Orthorhombic TaNbP2O10 from first principles

This crystal was derived from TaNbV2O10 (Amm2; itself made from Ta2O5 by substitution) by replacing V by P.

The DFT code relaxed the cell in r2SCAN, with the DFT code's soft PAW datasets, plane waves to 500 eV, Gaussian smearing of 0.02 eV. A copy was also relaxed with the hybrid HSE06 and PBEsol.

Computing times, on virtual CPUs of a shared AMD EPYC server
Method | k-points | One run
r2SCAN | 4×4×4 | 53 s on 1 CPU
PBEsol | 4×4×4 | 30 s on 1 CPU
r2SCAN+D3(BJ) | 4×4×4 | 43 s on 1 CPU
HSE06 | 3×3×3 | 69 s on 1 CPU
HISS | 3×3×3 | 88 s on 1 CPU
One run is the wall time to compute the 14-atom cell from scratch, at fixed geometry with those k-points, plus any analysis of its bands, orbitals and charges, which differs between methods. Semilocal runs correct the energies, forces and stresses of HSE06 and HISS for a coarse k-mesh, and a single run's time leaves them out.

The formation energy's elemental references include orthorhombic P. A static permittivity above about 25 can be sensitive to the pseudopotential for Ta. Programs then differ by 10 to 40%, and two that agree can share an error. The HSE06 k-mesh is coarse, which can put its gap about 0.05 eV off.

Property | r2SCAN | HSE06 | PBEsol
Band gap (eV) | 3.34 | 4.53 | 2.87
Formation energy (eV/atom) | −2.457 | −2.369 | −2.349
Volume per atom (Å³) | 13.45 | 13.40 | 13.49
Mean static permittivity | 25.2 | n/a | 16.6
Bulk modulus (GPa) | n/a | 133 | 125
Harmonic-mean electron mass (m_e) | 2.176 | 1.990 | 1.948

In r2SCAN the gap is nearly direct; the valence edge is mainly O p.

At 0 K, r2SCAN finds no imaginary vibration at the zone centre, though r2SCAN+D3(BJ) in a DFT program finds a vibration that is very soft or unstable.

The crystal is orthorhombic (Amm2). Its primitive cell in extended XYZ format, in Å:
14
Lattice="6.5932 0 0 0 3.2938 4.3365 0 -3.2938 4.3365" pbc="T T T"
O 0 0 8.502
O 4.595 0 1.729
O 1.998 0 1.729
O 0 -1.557 2.704
O 0 1.557 2.704
O 3.297 0 4.176
O 1.3 0 6.066
O 5.293 0 6.066
O 3.297 1.728 2.705
O 3.297 -1.728 2.705
P 0 0 6.915
P 3.297 0 2.582
Nb 0 0 1.728
Ta 3.297 0 6.065